Computed properties of ZrNbMoP3 (R3)

This crystal was modelled from TaNbMoP3 (R3; itself made from MoP by substitution) by replacing Ta by Zr.

r2SCAN: meta-GGA DFT (our DFT code), gave the structure
HSE06: hybrid DFT (our DFT code), relaxed for itself
PBEsol: plane-wave DFT (our DFT code), relaxed for itself

Computing times, on virtual CPUs of a shared AMD EPYC server
Method | k-points | One run
r2SCAN (our DFT code) | 9×9×9 | 1.9 min on 1 CPU
r2SCAN (VASP) | 9×9×9 | not given
PBEsol (our DFT code) | 9×9×9 | 55 s on 1 CPU
TM (VASP) | 9×9×9 | not given
r2SCAN+SOC (our DFT code) | 9×9×9 | 1.8 min on 2 CPUs
HSE06 (our DFT code) | 9×9×9 | 48 s on 8 CPUs
PBEsol+DMFT (w2dynamics) | 8×8×8 | not given
One run is the wall time to compute the 6-atom cell from scratch, at fixed geometry with those k-points, plus any analysis of its bands, orbitals and charges, which differs between methods. DMFT's k-points and times are for primitive cells, which can have fewer atoms, and one run covers its bands and all the iterations of its loop.

The formation energy's elemental references include orthorhombic P.

The crystal is trigonal (R3). Its primitive cell in extended XYZ format, in Å:
6
Lattice="2.9107 1.6805 3.3293 -2.9107 1.6805 3.3293 0 -3.361 3.3293" pbc="T T T"
P -1.031 -1.659 4.993
P 1.952 -0.064 4.993
P -0.921 1.723 4.993
Nb 0 0 0.031
Mo 0 0 6.637
Zr 0 0 3.321

Zr has 6 P at 2.57 to 2.59 Å; Nb has 6 P at 2.53 to 2.57 Å; Mo has 6 P at 2.52 to 2.55 Å.

Property | Method and value
Formation energy (eV/atom) | r2SCAN gives −1.038, HSE06 gives −1.086, PBEsol gives −1.047
Volume per atom (Å³) | r2SCAN gives 16.28, HSE06 gives 15.94, PBEsol gives 15.82
Bulk modulus (GPa) | PBEsol gives 188
Shear modulus (GPa) | PBEsol gives 118
Debye temperature from elasticity (K) | PBEsol gives 558
Highest TO phonon at Γ (cm⁻¹) | r2SCAN gives 386, HSE06 gives 400, PBEsol gives 395

It has no band gap in r2SCAN. It has none in HSE06 either. Dynamical mean-field theory (PBEsol+DMFT in w2dynamics; U = 3.2 eV and J = 0.53 eV on Mo d; U = 3 eV and J = 0.48 eV on Nb d; a static U of 2 eV on P p) describes the paramagnet at 600 K. Such results depend on U and J, and some true Mott insulators stay metals. The paramagnet is a Fermi liquid. It has a mass enhancement of 1.1 and no large unscreened d moment.

At 0 K, r2SCAN finds no imaginary vibration at the zone centre.